Tetragonal SnGaSbS4 from first principles

This crystal was modelled from SnBiSbTe4 (I-4m2; itself made from GeSb2Te4 by substitution) by replacing Te by S, then replacing Bi by Ga.

Structure relaxed by PBEsol in the program GPAW. Relaxed separately: the machine-learned potential PET-MAD-S 1.6.

Computing times, on virtual CPUs of a shared server
Method | k-points | One run
PBEsol (GPAW) | 9×9×9 | 3.5 min on 4 CPUs
PET-MAD-S 1.6 | n/a | under 1 s on 1 CPU
One run is the wall time to compute the 7-atom cell from scratch, at fixed geometry with those k-points, plus any analysis of its bands, orbitals and charges, which differs between methods.

A machine-learned potential finds that this structure, once disturbed, distorts and gains at least 116 meV per atom. The density of states is a broadened average over interpolated bands, and can be 20% or more from the value at the Fermi level itself. The formation energy's elemental references include the S8 molecule.

data_SnGaSbS4
_symmetry_space_group_name_H-M 'I-4m2'
_symmetry_Int_Tables_number 119
_cell_length_a 5.4
_cell_length_b 5.4
_cell_length_c 10.441
_cell_angle_alpha 90
_cell_angle_beta 90
_cell_angle_gamma 90
loop_
_atom_site_label
_atom_site_fract_x
_atom_site_fract_y
_atom_site_fract_z
Sn1 0 0 0
Sb1 0.5 0 0.25
S1 0 0.5 0.0028
S2 0 0 0.2653
Ga1 0 0 0.5

Method | Formation energy (eV/atom) | Volume per atom (Å³) | Density of states at E_F (states/eV per atom)
PBEsol | −0.332 | 21.75 | 0.24
PET-MAD-S 1.6 | −0.326 | 22.23 | n/a

It has no band gap in PBEsol.

At 0 K, PET-MAD-S 1.6 finds it unstable, with imaginary vibration at the zone centre (down to 146i cm⁻¹).